Relaxed structures: KBaSb

Films of KBaSb with (11-20) faces were cut to different thicknesses. Each has the bulk's composition, and bare surfaces. Indices refer to the conventional cell of the ordered crystal (P63/mmc). The in-plane lattice was held at the bulk's, and all atoms relaxed.

The (11-20) surface of KBaSb (P63/mmc), 6.0 Å film, relaxed in HSE06 (VASP):
12
Lattice="7.4334 0 0 0 10.4455 0 0 0 15.977" pbc="T T F"
Ba 5.575 1.425 6.29
Ba 1.858 9.02 6.29
K 0 5.223 6.613
K 3.717 5.223 6.613
Sb 1.858 1.937 6.691
Sb 5.575 8.509 6.691
Sb 5.575 3.286 9.286
Sb 1.858 7.159 9.286
K 0 0 9.364
K 3.717 0 9.364
Ba 1.858 3.797 9.687
Ba 5.575 6.648 9.687

The (11-20) surface of KBaSb (P63/mmc), 6.0 Å film, relaxed in PBEsol (GPAW):
12
Lattice="7.3098 0 0 0 10.3149 0 0 0 15.977" pbc="T T F"
Ba 5.482 1.423 6.283
Ba 1.827 8.892 6.283
K 0 5.157 6.646
K 3.655 5.157 6.646
Sb 1.827 1.898 6.722
Sb 5.482 8.417 6.722
K 0 0 9.331
K 3.655 0 9.331
Sb 5.482 3.26 9.255
Sb 1.827 7.055 9.255
Ba 1.827 3.735 9.694
Ba 5.482 6.58 9.694

The (11-20) surface of KBaSb (P63/mmc), 6.0 Å film, relaxed in r2SCAN (VASP):
12
Lattice="7.4479 0 0 0 10.4472 0 0 0 15.977" pbc="T T F"
Ba 5.586 1.431 6.273
Ba 1.862 9.016 6.273
K 0 5.224 6.636
K 3.724 5.224 6.636
Sb 1.862 1.939 6.684
Sb 5.586 8.508 6.684
K 0 0 9.341
K 3.724 0 9.341
Sb 5.586 3.284 9.293
Sb 1.862 7.163 9.293
Ba 1.862 3.792 9.704
Ba 5.586 6.655 9.704

The (11-20) surface of KBaSb (P63/mmc), 8.9 Å film, relaxed in HSE06 (VASP):
18
Lattice="7.4334 0 0 0 10.4455 0 0 0 18.9541" pbc="T T F"
Ba 5.575 1.437 6.294
Ba 1.858 9.009 6.294
Sb 1.858 1.915 6.442
Sb 5.575 8.53 6.442
K 0 5.223 6.65
K 3.717 5.223 6.65
K 0 0 9.477
K 3.717 0 9.477
Sb 5.575 3.375 9.477
Ba 1.858 3.488 9.477
Ba 5.575 6.957 9.477
Sb 1.858 7.071 9.477
K 0 5.223 12.304
K 3.717 5.223 12.304
Sb 1.858 1.915 12.512
Sb 5.575 8.53 12.512
Ba 5.575 1.437 12.66
Ba 1.858 9.009 12.66

The (11-20) surface of KBaSb (P63/mmc), 11.9 Å film, relaxed in HSE06 (VASP):
24
Lattice="7.4334 0 0 0 10.4455 0 0 0 21.9311" pbc="T T F"
Ba 5.575 1.443 6.264
Ba 1.858 9.002 6.264
Sb 1.858 1.903 6.486
Sb 5.575 8.542 6.486
K 0 5.223 6.627
K 3.717 5.223 6.627
Sb 5.575 3.421 9.334
Sb 1.858 7.025 9.334
K 0 0 9.447
K 3.717 0 9.447
Ba 1.858 3.491 9.521
Ba 5.575 6.954 9.521
Ba 5.575 1.731 12.41
Ba 1.858 8.714 12.41
K 0 5.223 12.484
K 3.717 5.223 12.484
Sb 1.858 1.802 12.598
Sb 5.575 8.643 12.598
K 0 0 15.304
K 3.717 0 15.304
Sb 5.575 3.32 15.445
Sb 1.858 7.126 15.445
Ba 1.858 3.78 15.667
Ba 5.575 6.666 15.667

The (11-20) surface of KBaSb (P63/mmc), 11.9 Å film, relaxed in PBEsol (GPAW):
24
Lattice="7.3098 0 0 0 10.3149 0 0 0 21.9311" pbc="T T F"
Ba 5.482 1.445 6.312
Ba 1.827 8.87 6.312
Sb 1.827 1.87 6.556
Sb 5.482 8.445 6.556
K 0 5.157 6.685
K 3.655 5.157 6.685
Sb 5.482 3.378 9.352
Sb 1.827 6.936 9.352
K 0 0 9.465
K 3.655 0 9.465
Ba 1.827 3.452 9.547
Ba 5.482 6.863 9.547
Ba 5.482 1.706 12.384
Ba 1.827 8.609 12.384
K 0 5.157 12.467
K 3.655 5.157 12.467
Sb 1.827 1.779 12.579
Sb 5.482 8.536 12.579
K 0 0 15.246
K 3.655 0 15.246
Sb 5.482 3.287 15.375
Sb 1.827 7.028 15.375
Ba 1.827 3.712 15.619
Ba 5.482 6.602 15.619

The (11-20) surface of KBaSb (P63/mmc), 11.9 Å film, relaxed in r2SCAN (VASP):
24
Lattice="7.4479 0 0 0 10.4472 0 0 0 21.9311" pbc="T T F"
Ba 5.586 1.45 6.255
Ba 1.862 8.997 6.255
Sb 1.862 1.904 6.486
Sb 5.586 8.543 6.486
K 0 5.224 6.639
K 3.724 5.224 6.639
Sb 5.586 3.42 9.335
Sb 1.862 7.027 9.335
K 0 0 9.452
K 3.724 0 9.452
Ba 1.862 3.494 9.522
Ba 5.586 6.954 9.522
Ba 5.586 1.73 12.409
Ba 1.862 8.717 12.409
K 0 5.224 12.48
K 3.724 5.224 12.48
Sb 1.862 1.804 12.596
Sb 5.586 8.643 12.596
K 0 0 15.293
K 3.724 0 15.293
Sb 5.586 3.32 15.445
Sb 1.862 7.127 15.445
Ba 1.862 3.773 15.676
Ba 5.586 6.674 15.676
